Relaxed structures: Al4GeO8

One point defect at a time was put into Al4GeO8: O vacancy (next to 2 Al and 1 Ge); Al vacancy (4-fold site). The perfect cell has 26 atoms. Its lattice was held, and the atoms relaxed.

A neutral O vacancy (next to 2 Al and 1 Ge) in Al4GeO8 (C2/m), 26-atom cell, relaxed in r2SCAN (VASP):
25
Lattice="0 -5.826 0 5.8557 -1.4565 -0.0036 0.6693 1.4565 7.5285" pbc="T T T"
Ge 0.155 -0.01 0.216
O 4.699 -5.767 0.572
O 4.69 -2.984 0.562
O 0.792 -2.915 1.673
Al 3.914 -5.813 2.126
Al 3.888 -2.915 2.106
O 2.936 -4.379 2.34
O 2.941 -1.437 2.286
Al 1.153 -4.298 2.806
Al 1.138 -1.512 2.787
O 5.175 -5.833 3.431
O 5.164 -2.879 3.391
O 1.355 0 3.962
O 1.368 -2.903 4.091
Al 5.356 -1.438 4.802
Al 5.371 -4.406 4.854
O 3.531 -1.445 5.116
O 3.527 -4.382 5.172
Al 2.569 -0.008 5.349
Al 2.619 -2.905 5.407
O 5.722 -2.911 5.824
O 5.82 -5.844 5.896
O 1.825 -0.083 6.922
O 1.831 -2.843 6.954
Ge 6.503 -2.915 7.511

A neutral O vacancy (next to 2 Al and 1 Ge) in Al4GeO8 (C2/m), 26-atom cell, relaxed in PBEsol (VASP):
25
Lattice="0 -5.849 0 5.8649 -1.4623 0.0038 0.6799 1.4623 7.5571" pbc="T T T"
Ge 0.153 -0.012 0.217
O 4.702 -5.789 0.572
O 4.692 -2.997 0.562
O 0.789 -2.927 1.682
Al 3.928 -5.835 2.143
Al 3.9 -2.927 2.122
O 2.947 -1.441 2.293
O 2.942 -4.396 2.353
Al 1.156 -4.316 2.816
Al 1.141 -1.516 2.795
O 5.175 -2.889 3.418
O 5.187 -5.857 3.457
O 1.361 -0.001 3.97
O 1.375 -2.913 4.1
Al 5.372 -1.444 4.829
Al 5.389 -4.423 4.88
O 3.542 -1.45 5.139
O 3.538 -4.4 5.198
Al 2.623 -2.916 5.428
Al 2.57 -0.007 5.37
O 5.853 -5.868 5.921
O 5.747 -2.921 5.851
O 1.85 -2.853 6.993
O 1.843 -0.087 6.962
Ge 6.524 -2.927 7.547
